Relaxed structures: Sn2GeSi3N8

In Sn2GeSi3N8, one Si atom in 6 (4-fold site) was replaced by B, Al or Ga. All runs used one cell of 28 atoms, in which the atoms and the lattice relaxed.

Sn2GeSi3N8 (Imm2), relaxed in PBE (VASP):
{"group": "Imm2", "cell": {"a": 5.895, "b": 5.947, "c": 8.322}, "sites": [["Ge", "2a", 0, 0, 0.0091], ["N", "4c", 0.241, 0.5, 0.1085], ["N", "4c", 0.2498, 0.5, 0.6476], ["N", "4d", 0, 0.2336, 0.3668], ["N", "4d", 0, 0.2778, 0.879], ["Si", "2b", 0, 0.5, 0.2404], ["Si", "4c", 0.2472, 0.5, 0.8747], ["Sn", "4d", 0, 0.2492, 0.6236]]}

B substituting for Si (4-fold site) in Sn2GeSi3N8 (Imm2), 1 in 6, spin-polarized, relaxed in PBE (VASP):
28
Lattice="0 5.8252 0 6.0387 0 0.1029 -0.1433 0 -8.3261" pbc="T T T"
N 3.868 2.909 -7.354
Si 2.815 1.451 -7.263
Si 2.815 4.367 -7.263
N 1.538 5.821 -7.284
N 4.196 5.821 -7.297
N 1.324 2.909 -7.017
B 0.407 2.909 -5.804
N 3.015 1.442 -5.347
N 3.015 4.375 -5.347
Sn 1.486 5.821 -5.152
Sn 4.56 5.821 -5.208
N 0.055 1.593 -5.058
N 0.055 4.224 -5.058
Ge 2.991 2.909 -4.188
Si -0.021 1.477 -3.141
N 1.31 2.909 -3.086
N 4.664 2.909 -3.105
Si -0.021 4.341 -3.141
N 1.359 5.821 -3.034
N 4.63 5.821 -3.04
Si 2.935 5.821 -2.011
N 5.956 1.461 -1.128
N 5.956 4.357 -1.128
Sn 4.406 2.909 -1.034
N 2.903 1.386 -0.913
Sn 1.398 2.909 -0.918
N 2.903 4.432 -0.913
Ge 5.987 5.821 0.027

Al substituting for Si (4-fold site) in Sn2GeSi3N8 (Imm2), 1 in 6, relaxed in PBE (VASP):
28
Lattice="0 5.9239 0 5.9751 0 0 0 0 -8.3659" pbc="T T T"
N 1.659 0 -7.355
N 4.316 0 -7.355
Si 2.988 1.505 -7.344
N 1.68 2.962 -7.303
N 4.295 2.962 -7.303
Si 2.988 4.419 -7.344
Al 0 2.962 -6.201
N 2.988 1.483 -5.423
N 2.988 4.441 -5.423
Sn 1.486 0 -5.209
Sn 4.489 0 -5.209
N 0 1.477 -4.997
N 0 4.447 -4.997
Ge 2.988 2.962 -4.253
N 1.325 2.962 -3.175
N 4.65 2.962 -3.175
Si 0 1.471 -3.132
Si 0 4.453 -3.132
N 1.419 0 -3.04
N 4.556 0 -3.04
Si 2.988 0 -2.018
N 0 1.485 -1.239
N 0 4.438 -1.239
Sn 1.508 2.962 -1.048
Sn 4.467 2.962 -1.048
N 2.988 1.416 -0.932
N 2.988 4.508 -0.932
Ge 0 0 -0.074

Ga substituting for Si (4-fold site) in Sn2GeSi3N8 (Imm2), 1 in 6, relaxed in PBE (VASP):
28
Lattice="0 5.9352 0 5.9894 0 0 0 0 -8.3874" pbc="T T T"
N 1.662 0 -7.37
N 4.327 0 -7.37
Si 2.995 1.498 -7.373
Si 2.995 4.438 -7.373
N 1.717 2.968 -7.346
N 4.272 2.968 -7.346
Ga 0 2.968 -6.227
N 2.995 1.487 -5.44
N 2.995 4.448 -5.44
Sn 1.497 0 -5.215
Sn 4.493 0 -5.215
N 0 1.453 -4.984
N 0 4.482 -4.984
Ge 2.995 2.968 -4.268
N 1.327 2.968 -3.185
N 4.662 2.968 -3.185
Si 0 1.469 -3.129
Si 0 4.467 -3.129
N 1.424 0 -3.041
N 4.565 0 -3.041
Si 2.995 0 -2.022
N 0 1.491 -1.236
N 0 4.444 -1.236
Sn 1.515 2.968 -1.062
Sn 4.474 2.968 -1.062
N 2.995 1.416 -0.938
N 2.995 4.519 -0.938
Ge 0 0 -0.073
